CuTiF6 (P-31c)

This crystal was built from CuGeF6 (P-31c) by replacing Ge by Si, then replacing Si by Ti.

How was it computed?
We optimised the atoms and lattice with plane-wave r2SCAN in our DFT code, keeping the symmetry. For comparison we relaxed it with PBEsol (our DFT code) and the machine-learned potential SevenNet-l3i5.

Computing times, on virtual CPUs of a shared AMD EPYC server
Method | k-points | One run
r2SCAN (our DFT code) | 8×8×4 | 2.3 min on 1 CPU
r2SCAN (VASP) | 8×8×4 | not given
PBEsol (our DFT code) | 8×8×4 | 1.8 min on 1 CPU
SevenNet-l3i5 | n/a | under 1 s on 1 CPU
PBEsol+DMFT (w2dynamics) | 8×8×4 | not given
One run is the wall time to compute the 16-atom cell from scratch, at fixed geometry with those k-points, plus any analysis of its bands, orbitals and charges, which differs between methods. DMFT's k-points and times are for primitive cells, which can have fewer atoms, and one run covers its bands and all the iterations of its loop.

A machine-learned potential finds that this structure, once disturbed, distorts and gains at least 19 meV per atom. r2SCAN often misses the gap of magnetic compounds like this one. The density of states is a broadened average over interpolated bands, and can be 20% or more from the value at the Fermi level itself. Bulk CuTiF6 was computed with parallel spins. At its relaxed geometry under PBEsol, one antiparallel start ends about 45 meV per magnetic atom higher, and no other order was tried. A review of the runs doubts the density of states, as the average over energy may be far from the value at the Fermi level itself, and can even change the other way.

What does the calculation predict?
Property | r2SCAN | PBEsol | SevenNet-l3i5
Formation energy (eV/atom) | −2.937 | −2.652 | −2.703
Spin moment per atom (μB) | 0.12 | 0.12 | n/a
Volume per atom (Å³) | 11.92 | 12.10 | 12.75
Density of states within 0.4 eV of E_F (states/eV per atom) | 0.32 | 0.32 | n/a

It has no band gap in r2SCAN, and the states at the Fermi level are mainly Cu d. The hybrid HSE06 in our DFT code has no result, as its electronic state failed the program's own checks. The hybrid HSE06 in the program VASP has no result, as it failed a test of convergence. Dynamical mean-field theory (PBEsol+DMFT in w2dynamics; U = 9.4 eV and J = 0.98 eV on Cu d; a static U of 12 eV on F p) describes the paramagnet at 600 K. Such results depend on U and J, and a gap is typically 0.6 eV off. The paramagnet is an insulator, whose states are 73% Cu d just below the gap and 2% just above. It has a gap of about 3.7 eV and unscreened d moments of up to 1.0 μB.

What is known of its stability?
At 0 K, SevenNet-l3i5 finds it unstable against strain.

Where are the atoms?
{"space_group": "P-31c (No. 163)", "abc_angstrom": [4.906, 4.906, 9.153], "angles": [90, 90, 120], "sites": [["F", "12i", 0.0258, 0.3231, 0.1194], ["Cu", "2c", 0.3333, 0.6667, 0.25], ["Ti", "2b", 0, 0, 0]]}